Relaxed structures: VTeSe4

In a sheet of VTeSe4, one Se atom in 24 (site 2 of 2) was replaced by Br or Sb. All runs used one cell of 36 atoms, in which the atoms and the in-plane lattice relaxed.

A sheet of VTeSe4, relaxed in PBEsol (our DFT code):
36
Lattice="10.872 -5.3951 0 4.9823 11.0673 0 0 0 16.925" pbc="T T F"
Se 5.936 -2.518 6.501
Se 3.954 -0.132 6.501
Se 12.863 -0.04 6.501
Se 3.972 2.97 6.501
Se 12.881 3.062 6.501
Se 10.9 5.448 6.501
Se 6.146 0.674 7.42
Se 1.767 2.202 7.42
Se 10.675 2.295 7.42
Se 4.183 6.162 7.42
Se 13.092 6.254 7.42
Se 8.712 7.782 7.42
Te 9.346 -1.131 7.943
Te 7.383 4.357 7.943
Te 5.42 9.844 7.943
V 4.955 -1.322 8.462
V 3.954 1.415 8.462
V 12.863 1.507 8.462
V 2.991 4.165 8.462
V 11.9 4.258 8.462
V 10.9 6.994 8.462
Te 10.435 -4.172 8.982
Te 8.471 1.315 8.982
Te 6.508 6.803 8.982
Se 7.142 -2.11 9.505
Se 2.763 -0.582 9.505
Se 11.671 -0.489 9.505
Se 5.179 3.378 9.505
Se 14.088 3.47 9.505
Se 9.708 4.998 9.505
Se 4.955 0.224 10.424
Se 2.973 2.61 10.424
Se 11.882 2.703 10.424
Se 2.991 5.712 10.424
Se 11.9 5.804 10.424
Se 9.919 8.19 10.424

A sheet of VTeSe4, relaxed in r2SCAN (our DFT code):
36
Lattice="11.0905 -5.6096 0 5.0152 11.3716 0 0 0 16.925" pbc="T T F"
Se 6.023 -2.63 6.502
Se 4.052 -0.142 6.502
Se 13.118 -0.092 6.502
Se 3.998 3.031 6.502
Se 13.063 3.082 6.502
Se 11.092 5.569 6.502
Se 6.224 0.651 7.42
Se 1.816 2.266 7.42
Se 10.881 2.317 7.42
Se 4.199 6.311 7.42
Se 13.264 6.362 7.42
Se 8.856 7.977 7.42
Te 9.491 -1.138 7.921
Te 7.466 4.522 7.921
Te 5.441 10.183 7.921
V 5.047 -1.387 8.462
V 4.019 1.438 8.462
V 13.084 1.489 8.462
V 3.021 4.273 8.462
V 12.087 4.324 8.462
V 11.059 7.149 8.462
Te 10.665 -4.421 9.004
Te 8.64 1.24 9.004
Te 6.615 6.9 9.004
Se 7.25 -2.215 9.505
Se 2.841 -0.6 9.505
Se 11.907 -0.549 9.505
Se 5.224 3.445 9.505
Se 14.29 3.496 9.505
Se 9.881 5.111 9.505
Se 5.013 0.193 10.423
Se 3.042 2.681 10.423
Se 12.108 2.731 10.423
Se 2.988 5.854 10.423
Se 12.053 5.904 10.423
Se 10.083 8.392 10.423

A sheet of VTeSe4, relaxed in TM (VASP):
36
Lattice="10.8281 -5.4805 0 4.8942 11.1054 0 0 0 16.925" pbc="T T F"
Se 5.907 -2.561 6.49
Se 3.93 -0.15 6.49
Se 12.78 -0.102 6.49
Se 3.929 2.968 6.49
Se 12.779 3.016 6.49
Se 10.802 5.427 6.49
Se 6.122 0.655 7.423
Se 1.723 2.2 7.423
Se 10.573 2.248 7.423
Se 4.144 6.184 7.423
Se 12.995 6.232 7.423
Se 8.596 7.776 7.423
Te 9.269 -1.122 7.872
Te 7.291 4.407 7.872
Te 5.313 9.936 7.872
V 4.928 -1.355 8.462
V 3.922 1.403 8.462
V 12.772 1.451 8.462
V 2.95 4.174 8.462
V 11.8 4.222 8.462
V 10.794 6.98 8.462
Te 10.41 -4.311 9.053
Te 8.432 1.218 9.053
Te 6.454 6.746 9.053
Se 7.127 -2.152 9.502
Se 2.728 -0.607 9.502
Se 11.578 -0.559 9.502
Se 5.149 3.377 9.502
Se 13.999 3.425 9.502
Se 9.6 4.969 9.502
Se 4.92 0.198 10.435
Se 2.943 2.609 10.435
Se 11.793 2.657 10.435
Se 2.942 5.727 10.435
Se 11.792 5.775 10.435
Se 9.815 8.186 10.435

A sheet of VTeSe4, relaxed in SCAN+rVV10 (VASP):
36
Lattice="10.9467 -5.4998 0 4.9736 11.1955 0 0 0 16.925" pbc="T T F"
Se 5.961 -2.573 6.501
Se 3.988 -0.14 6.501
Se 12.944 -0.074 6.501
Se 3.97 2.993 6.501
Se 12.926 3.058 6.501
Se 10.953 5.491 6.501
Se 6.174 0.661 7.42
Se 1.772 2.225 7.42
Se 10.728 2.29 7.42
Se 4.183 6.226 7.42
Se 13.139 6.292 7.42
Se 8.737 7.855 7.42
Te 9.392 -1.153 7.943
Te 7.401 4.412 7.943
Te 5.41 9.977 7.943
V 4.982 -1.356 8.462
V 3.973 1.421 8.462
V 12.929 1.487 8.462
V 2.991 4.209 8.462
V 11.947 4.274 8.462
V 10.938 7.052 8.462
Te 10.511 -4.281 8.982
Te 8.52 1.284 8.982
Te 6.529 6.849 8.982
Se 7.183 -2.16 9.505
Se 2.782 -0.596 9.505
Se 11.737 -0.53 9.505
Se 5.192 3.405 9.505
Se 14.148 3.471 9.505
Se 9.746 5.035 9.505
Se 4.967 0.205 10.424
Se 2.995 2.638 10.424
Se 11.95 2.703 10.424
Se 2.976 5.77 10.424
Se 11.932 5.835 10.424
Se 9.959 8.268 10.424

A sheet of VTeSe4, relaxed in HSE06 (our DFT code):
36
Lattice="10.978 -5.5263 0 4.981 11.236 0 0 0 16.925" pbc="T T F"
Se 5.964 -2.59 6.515
Se 4.013 -0.137 6.515
Se 12.992 -0.076 6.515
Se 3.965 2.997 6.515
Se 12.944 3.058 6.515
Se 10.993 5.511 6.515
Se 6.17 0.651 7.434
Se 1.797 2.238 7.434
Se 10.777 2.299 7.434
Se 4.171 6.239 7.434
Se 13.15 6.3 7.434
Se 8.777 7.887 7.434
Te 9.401 -1.119 7.916
Te 7.402 4.468 7.916
Te 5.403 10.056 7.916
V 4.997 -1.364 8.462
V 3.983 1.425 8.462
V 12.962 1.486 8.462
V 2.998 4.224 8.462
V 11.977 4.285 8.462
V 10.963 7.073 8.462
Te 10.556 -4.346 9.009
Te 8.557 1.241 9.009
Te 6.558 6.829 9.009
Se 7.182 -2.177 9.491
Se 2.809 -0.59 9.491
Se 11.788 -0.529 9.491
Se 5.183 3.41 9.491
Se 14.162 3.471 9.491
Se 9.789 5.058 9.491
Se 4.967 0.198 10.41
Se 3.015 2.651 10.41
Se 11.994 2.713 10.41
Se 2.968 5.786 10.41
Se 11.947 5.847 10.41
Se 9.995 8.3 10.41

Br substituting for Se (site 2 of 2) in a sheet of VTeSe4, 1 in 24, relaxed in PBEsol (our DFT code):
36
Lattice="11.0845 -5.6689 0 4.86 11.1891 0 0 0 16.925" pbc="T T F"
Se 4.04 -0.29 6.523
Se 4.135 2.915 6.525
Se 13.064 3.065 6.529
Se 10.973 5.465 6.536
Se 6.083 -2.633 6.578
Se 13.036 -0.248 6.63
Se 1.891 2.1 7.297
Se 10.835 2.282 7.303
Se 6.205 0.514 7.432
Se 4.06 6.2 7.379
Se 8.702 7.721 7.44
Se 13.118 6.283 7.456
Te 7.34 4.32 7.945
Te 5.21 9.959 7.892
Te 9.289 -1.23 8.042
V 12.944 1.562 8.414
V 3.075 3.974 8.407
V 5.006 -1.49 8.51
V 4.029 1.242 8.451
V 11.956 4.284 8.465
V 10.889 6.99 8.519
Te 10.764 -4.438 8.925
Te 8.572 1.302 8.937
Te 6.576 6.75 9.014
Br 11.694 -0.772 9.535
Se 2.8 -0.692 9.509
Se 14.145 3.42 9.537
Se 9.774 4.93 9.529
Se 5.179 3.269 9.554
Se 7.141 -2.233 9.651
Se 2.971 5.777 10.15
Se 4.929 0.095 10.436
Se 2.944 2.542 10.351
Se 11.939 2.568 10.361
Se 11.903 5.744 10.444
Se 9.792 8.12 10.444

Sb substituting for Se (site 2 of 2) in a sheet of VTeSe4, 1 in 24, relaxed in PBEsol (our DFT code) (doubtful):
36
Lattice="10.86 -5.4844 0 4.8911 11.0773 0 0 0 16.925" pbc="T T F"
Se 13.017 -0.061 6.372
Se 4.099 2.836 6.445
Se 12.808 3.155 6.378
Se 3.876 -0.324 6.597
Se 10.638 5.454 6.622
Se 5.939 -2.553 6.72
Se 4.284 6.195 7.139
Se 10.746 2.214 7.25
Se 1.832 2.278 7.193
Se 12.87 6.279 7.45
Se 6.076 0.503 7.543
Se 8.518 7.67 7.63
Te 5.171 10.024 7.737
Te 7.286 4.225 8.042
Te 9.318 -1.209 8.054
V 13.015 1.571 8.246
V 3.156 4.17 8.273
V 3.851 1.314 8.446
V 11.784 4.214 8.432
V 4.824 -1.427 8.656
V 10.73 6.925 8.651
Te 10.37 -4.065 8.835
Te 8.414 1.288 9.002
Te 6.468 6.667 9.149
Se 14.11 3.547 9.304
Se 5.155 3.246 9.479
Se 2.595 -0.592 9.557
Se 9.662 4.838 9.65
Se 6.975 -2.185 9.763
Sb 11.718 -0.455 9.794
Se 3.449 5.889 10.082
Se 11.822 2.407 10.28
Se 2.699 2.71 10.257
Se 4.677 0.227 10.523
Se 11.83 5.603 10.486
Se 9.737 8.095 10.61
